Relaxed structures: PdZnF4

In PdZnF4, every Pd atom was replaced by Ni or Pt. Each began in the structure of PdZnF4, and the atoms and the lattice relaxed within its symmetry.

PdZnF4 (I-4), relaxed in CAM-B3LYP (our DFT code) (doubtful: it relaxed to a cell whose proportions differ from the given one's by over 8%):
{"group": "I-4", "cell": {"a": 6.839, "c": 3.994}, "sites": [["F", "8g", 0.0759, 0.7779, 0.7424], ["Pd", "2d", 0, 0.5, 0.75], ["Zn", "2a", 0, 0, 0]]}

PtZnF4 (I-4), relaxed in LDA (Quantum ESPRESSO) (doubtful: it relaxed to a cell whose proportions differ from the given one's by over 8%):
{"group": "I-4", "cell": {"a": 6.893, "c": 3.075}, "sites": [["F", "8g", 0.0835, 0.773, 0.7073], ["Pt", "2d", 0, 0.5, 0.75], ["Zn", "2a", 0, 0, 0]]}

PtZnF4 (I-4), relaxed in vdW-DF3-opt1 (Quantum ESPRESSO):
{"group": "I-4", "cell": {"a": 6.969, "c": 3.198}, "sites": [["F", "8g", 0.0846, 0.7734, 0.7116], ["Pt", "2d", 0, 0.5, 0.75], ["Zn", "2a", 0, 0, 0]]}

PtZnF4 (I-4), held on the lattice of PdZnF4, relaxed in PBEsol (our DFT code):
{"group": "I-4", "cell": {"a": 6.512, "c": 4.374}, "sites": [["F", "8g", 0.1021, 0.7859, 0.7418], ["Pt", "2d", 0, 0.5, 0.75], ["Zn", "2a", 0, 0, 0]]}

PtZnF4 (I-4), held on the lattice of PdZnF4, relaxed in CAM-B3LYP (our DFT code) (doubtful: it relaxed to a cell whose proportions differ from the given one's by over 8%):
{"group": "I-4", "cell": {"a": 6.838, "c": 3.994}, "sites": [["F", "8g", 0.0788, 0.7796, 0.7403], ["Pt", "2d", 0, 0.5, 0.75], ["Zn", "2a", 0, 0, 0]]}
